Monoclinic PtPdTe2Se2 from first principles

The starting structure is that of PdSe2 (Pbca), with half of the Se replaced by Te and half of the Pd replaced by Pt in one ordered arrangement.

Our DFT code relaxed the cell in r2SCAN, with our DFT code's soft PAW datasets, plane waves to 500 eV, Gaussian smearing of 0.02 eV. A copy was also relaxed with PBEsol (our DFT code) and the machine-learned potential PET-MAD-S 1.6.

Computing times, on virtual CPUs of a shared AMD EPYC server
Method | k-points | One run
r2SCAN (our DFT code) | 4×4×4 | 93 s on 1 CPU
r2SCAN (VASP) | 4×4×4 | not given
PBEsol (our DFT code) | 4×4×4 | 55 s on 1 CPU
rSCAN (VASP) | 4×4×4 | not given
TASK (VASP) | 4×4×4 | not given
HSE06 (our DFT code) | 3×3×3 | 77 s on 2 CPUs
sX-LDA (VASP) | 2×2×2 | not given
HSE06 (VASP) | 3×3×3 | not given
PET-MAD-S 1.6 | n/a | under 1 s on 1 CPU
One run is the wall time to compute the 12-atom cell from scratch, at fixed geometry with those k-points, plus any analysis of its bands, orbitals and charges, which differs between methods. Semilocal runs correct the energies, forces and stresses of HSE06 (our DFT code) and HSE06 (VASP) for a coarse k-mesh, and a single run's time leaves them out.

The crystal is monoclinic, P21/c (No. 14), with a = 6.452 Å, b = 6.410 Å, c = 6.462 Å, β = 95.0°. Its sites are Se 4e (0.360, 0.138, 0.139); Pd 2d (1/2, 0, 1/2); Te 4e (0.139, 0.625, 0.138); Pt 2a (0, 0, 0).

Property | r2SCAN | PBEsol | PET-MAD-S 1.6
Formation energy (eV/atom) | −0.245 | −0.271 | −0.240
Volume per atom (Å³) | 22.19 | 21.48 | 22.33
Bulk modulus (GPa) | n/a | 108 | 90
Shear modulus (GPa) | n/a | 32 | 27
Debye temperature from elasticity (K) | n/a | 223 | 207
Highest TO phonon at Γ (cm⁻¹) | n/a | 194 | 205

It has no band gap in r2SCAN. It has none in HSE06 either.

At 0 K, PBEsol finds no imaginary vibration at the zone centre.